Relaxed structures: Nb3CN2

Films of Nb3CN2 with (001) faces were cut to different thicknesses. Each has the bulk's composition, and bare surfaces. Indices refer to the conventional cell of the ordered crystal (Immm). On the cubic axes of the simpler crystal in which C and N aren't told apart, (001) is of the type {110}. The in-plane lattice was held at the bulk's, and all atoms relaxed.

Nb3CN2 (Immm), relaxed in r2SCAN (VASP):
{"group": "Immm", "cell": {"a": 3.127, "b": 4.409, "c": 9.56}, "sites": [["C", "2c", 0, 0, 0.5], ["N", "4i", 0, 0, 0.1734], ["Nb", "2b", 0, 0.5, 0.5], ["Nb", "4j", 0, 0.5, 0.1522]]}

The (001) surface of Nb3CN2 (Immm), 4.7 Å film, relaxed in r2SCAN (VASP):
6
Lattice="4.4089 0 0 0 3.1267 0 0 0 16.1812" pbc="T T F"
N 2.204 1.563 6.566
Nb 0 1.563 6.68
C 0 0 8.091
Nb 2.204 0 8.091
Nb 0 1.563 9.501
N 2.204 1.563 9.615

The (001) surface of Nb3CN2 (Immm), 9.4 Å film, relaxed in r2SCAN (VASP):
12
Lattice="4.4089 0 0 0 3.1267 0 0 0 20.8863" pbc="T T F"
N 2.204 1.563 6.567
Nb 0 1.563 6.695
C 0 0 8.02
Nb 2.204 0 8.001
Nb 0 1.563 9.554
N 2.204 1.563 9.734
N 0 0 11.152
Nb 2.204 0 11.332
Nb 0 1.563 12.885
C 2.204 1.563 12.867
Nb 2.204 0 14.191
N 0 0 14.32

The (001) surface of Nb3CN2 (Immm), 14.1 Å film, relaxed in r2SCAN (VASP):
18
Lattice="4.4089 0 0 0 3.1267 0 0 0 25.5915" pbc="T T F"
N 2.204 1.563 6.529
Nb 0 1.563 6.649
C 0 0 7.977
Nb 2.204 0 7.952
Nb 0 1.563 9.504
N 2.204 1.563 9.676
N 0 0 11.117
Nb 2.204 0 11.344
Nb 0 1.563 12.796
C 2.204 1.563 12.796
Nb 2.204 0 14.247
N 0 0 14.475
N 2.204 1.563 15.915
Nb 0 1.563 16.088
C 0 0 17.615
Nb 2.204 0 17.639
Nb 0 1.563 18.943
N 2.204 1.563 19.062

The (001) surface of Nb3CN2 (Immm), 18.8 Å film, relaxed in r2SCAN (VASP):
24
Lattice="4.4089 0 0 0 3.1267 0 0 0 30.2967" pbc="T T F"
N 2.204 1.563 6.488
Nb 0 1.563 6.607
C 0 0 7.937
Nb 2.204 0 7.915
Nb 0 1.563 9.472
N 2.204 1.563 9.634
N 0 0 11.071
Nb 2.204 0 11.301
Nb 0 1.563 12.766
C 2.204 1.563 12.76
Nb 2.204 0 14.209
N 0 0 14.414
N 2.204 1.563 15.882
Nb 0 1.563 16.087
C 0 0 17.536
Nb 2.204 0 17.53
Nb 0 1.563 18.995
N 2.204 1.563 19.226
N 0 0 20.663
Nb 2.204 0 20.824
Nb 0 1.563 22.382
C 2.204 1.563 22.36
Nb 2.204 0 23.69
N 0 0 23.809
